Relaxed structures: Zn5STe4

Biaxial strain was applied to Zn5STe4 in the (0001) plane. Positive strain is tensile. Indices refer to the conventional cell of the ordered crystal (R3m). On the cubic axes of the simpler crystal in which S and Te aren't told apart, (0001) is of the type {111}. The atoms and the rest of the lattice relaxed, so that the only stress is the imposed one.

Zn5STe4 (R3m), -1.2% biaxial strain in the (0001) plane, relaxed in PBEsol (VASP):
{"group": "R3m", "cell": {"a": 4.151, "c": 51.733}, "sites": [["S", "3a", 0, 0, 0.6498], ["Te", "3a", 0, 0, 0.0468], ["Te", "3a", 0, 0, 0.254], ["Te", "3a", 0, 0, 0.4492], ["Te", "3a", 0, 0, 0.8517], ["Zn", "3a", 0, 0, 0.0972], ["Zn", "3a", 0, 0, 0.3048], ["Zn", "3a", 0, 0, 0.4997], ["Zn", "3a", 0, 0, 0.6946], ["Zn", "3a", 0, 0, 0.9021]]}

Zn5STe4 (R3m), +1.2% biaxial strain in the (0001) plane, relaxed in PBEsol (VASP):
{"group": "R3m", "cell": {"a": 4.252, "c": 50.958}, "sites": [["S", "3a", 0, 0, 0.6495], ["Te", "3a", 0, 0, 0.0464], ["Te", "3a", 0, 0, 0.2535], ["Te", "3a", 0, 0, 0.4488], ["Te", "3a", 0, 0, 0.8512], ["Zn", "3a", 0, 0, 0.0977], ["Zn", "3a", 0, 0, 0.3051], ["Zn", "3a", 0, 0, 0.5002], ["Zn", "3a", 0, 0, 0.6951], ["Zn", "3a", 0, 0, 0.9026]]}

Zn5STe4 (R3m), +2.4% biaxial strain in the (0001) plane, relaxed in PBEsol (VASP):
{"group": "R3m", "cell": {"a": 4.302, "c": 50.589}, "sites": [["S", "3a", 0, 0, 0.3506], ["Te", "3a", 0, 0, 0.149], ["Te", "3a", 0, 0, 0.5514], ["Te", "3a", 0, 0, 0.7468], ["Te", "3a", 0, 0, 0.9538], ["Zn", "3a", 0, 0, 0.0972], ["Zn", "3a", 0, 0, 0.3047], ["Zn", "3a", 0, 0, 0.4996], ["Zn", "3a", 0, 0, 0.6948], ["Zn", "3a", 0, 0, 0.902]]}

Zn5STe4 (R3m), +2.4% biaxial strain in the (0001) plane, other dimensions held, relaxed in PBEsol (VASP):
{"group": "R3m", "cell": {"a": 4.302, "c": 51.34}, "sites": [["S", "3a", 0, 0, 0.3503], ["Te", "3a", 0, 0, 0.1489], ["Te", "3a", 0, 0, 0.5513], ["Te", "3a", 0, 0, 0.7466], ["Te", "3a", 0, 0, 0.9536], ["Zn", "3a", 0, 0, 0.0974], ["Zn", "3a", 0, 0, 0.3048], ["Zn", "3a", 0, 0, 0.4998], ["Zn", "3a", 0, 0, 0.6951], ["Zn", "3a", 0, 0, 0.9022]]}
